Relaxed structures: PtNiTe2

One point defect at a time was put into PtNiTe2: Ni-on-Te antisite (next to 3 Ni); Pt vacancy. The perfect cell has 28 atoms. Its lattice was held, and the atoms relaxed.

PtNiTe2 (R3m), relaxed in PBEsol (VASP):
{"group": "R3m", "cell": {"a": 3.875, "c": 19.204}, "sites": [["Ni", "3a", 0, 0, 0.6298], ["Pt", "3a", 0, 0, 0.3629], ["Te", "3a", 0, 0, 0.0992], ["Te", "3a", 0, 0, 0.9081]]}

A neutral Ni-on-Te antisite (next to 3 Ni) in PtNiTe2 (R3m), 28-atom cell, relaxed in PBEsol (VASP):
{"group": "R3", "cell": {"a": 10.252, "c": 19.204}, "sites": [["Ni", "3a", 0, 0, 0.2788], ["Ni", "3a", 0, 0, 0.5076], ["Ni", "9b", 0.0267, 0.1942, 0.1829], ["Ni", "9b", 0.1601, 0.7348, 0.5128], ["Pt", "3a", 0, 0, 0.7772], ["Pt", "9b", 0.0248, 0.2384, 0.4455], ["Pt", "9b", 0.1125, 0.7019, 0.7815], ["Te", "3a", 0, 0, 0.0688], ["Te", "9b", 0.0582, 0.2431, 0.7079], ["Te", "9b", 0.0673, 0.2503, 0.9003], ["Te", "9b", 0.1483, 0.7325, 0.2238], ["Te", "9b", 0.1498, 0.6887, 0.034]]}

A neutral Pt vacancy in PtNiTe2 (R3m), 28-atom cell, relaxed in PBEsol (VASP):
{"group": "R3", "cell": {"a": 10.252, "c": 19.204}, "sites": [["Ni", "3a", 0, 0, 0.9405], ["Ni", "9b", 0.0448, 0.2422, 0.6104], ["Ni", "9b", 0.1707, 0.1404, 0.258], ["Pt", "9b", 0.0623, 0.2453, 0.8762], ["Pt", "9b", 0.1325, 0.7072, 0.2127], ["Te", "3a", 0, 0, 0.4808], ["Te", "3a", 0, 0, 0.6641], ["Te", "9b", 0.04, 0.2373, 0.3376], ["Te", "9b", 0.0456, 0.2091, 0.1545], ["Te", "9b", 0.1141, 0.6885, 0.6488], ["Te", "9b", 0.1587, 0.7315, 0.4702]]}
